Relaxed structures: TaB2

One point defect at a time was put into TaB2: B vacancy; O interstitial; H interstitial. The perfect cell has 24 atoms. Its lattice was held, and the atoms relaxed.

A neutral B vacancy in TaB2 (P6/mmm), 24-atom cell, relaxed in r2SCAN (VASP):
{"group": "P-6m2", "cell": {"a": 6.188, "c": 6.616}, "sites": [["B", "1b", 0, 0, 0.5], ["B", "1e", "2/3", "1/3", 0], ["B", "1f", "2/3", "1/3", 0.5], ["B", "3j", 0.0018, 0.5009, 0], ["B", "3j", 0.165, 0.3299, 0], ["B", "3k", 0.0008, 0.5004, 0.5], ["B", "3k", 0.1668, 0.3337, 0.5], ["Ta", "2h", "1/3", "2/3", 0.2486], ["Ta", "6n", 0.3292, 0.1646, 0.2464]]}

A neutral B vacancy in TaB2 (P6/mmm), 24-atom cell, relaxed in PBEsol (VASP):
{"group": "P-6m2", "cell": {"a": 6.179, "c": 6.569}, "sites": [["B", "1b", 0, 0, 0.5], ["B", "1e", "2/3", "1/3", 0], ["B", "1f", "2/3", "1/3", 0.5], ["B", "3j", 0.0016, 0.5008, 0], ["B", "3j", 0.1647, 0.3293, 0], ["B", "3k", 0.0008, 0.5004, 0.5], ["B", "3k", 0.1668, 0.3337, 0.5], ["Ta", "2h", "1/3", "2/3", 0.2488], ["Ta", "6n", 0.3296, 0.1648, 0.2471]]}

A neutral H interstitial in TaB2 (P6/mmm), 24-atom cell, relaxed in r2SCAN (VASP):
{"group": "P-6m2", "cell": {"a": 6.188, "c": 6.616}, "sites": [["B", "2g", 0, 0, 0.2625], ["B", "2i", "2/3", "1/3", 0.2503], ["B", "6n", 0.0007, 0.5003, 0.251], ["B", "6n", 0.167, 0.334, 0.252], ["H", "1a", 0, 0, 0], ["Ta", "1c", "1/3", "2/3", 0], ["Ta", "1d", "1/3", "2/3", 0.5], ["Ta", "3j", 0.3403, 0.1702, 0], ["Ta", "3k", 0.3367, 0.1683, 0.5]]}

A neutral H interstitial in TaB2 (P6/mmm), 24-atom cell, relaxed in PBEsol (VASP):
{"group": "P-6m2", "cell": {"a": 6.179, "c": 6.569}, "sites": [["B", "2g", 0, 0, 0.2595], ["B", "2i", "2/3", "1/3", 0.2514], ["B", "6n", 0.0006, 0.5003, 0.2512], ["B", "6n", 0.1671, 0.3343, 0.2517], ["H", "1a", 0, 0, 0], ["Ta", "1c", "1/3", "2/3", 0], ["Ta", "1d", "1/3", "2/3", 0.5], ["Ta", "3j", 0.3421, 0.1711, 0], ["Ta", "3k", 0.3355, 0.1677, 0.5]]}

A neutral H interstitial in TaB2 (P6/mmm), 24-atom cell, relaxed in LDA (GPAW):
{"group": "P-6m2", "cell": {"a": 6.126, "c": 6.519}, "sites": [["B", "2g", 0, 0, 0.2593], ["B", "2i", "2/3", "1/3", 0.2515], ["B", "6n", 0.0006, 0.5003, 0.2512], ["B", "6n", 0.1672, 0.3343, 0.2518], ["H", "1a", 0, 0, 0], ["Ta", "1c", "1/3", "2/3", 0], ["Ta", "1d", "1/3", "2/3", 0.5], ["Ta", "3j", 0.3421, 0.171, 0], ["Ta", "3k", 0.3353, 0.1676, 0.5]]}
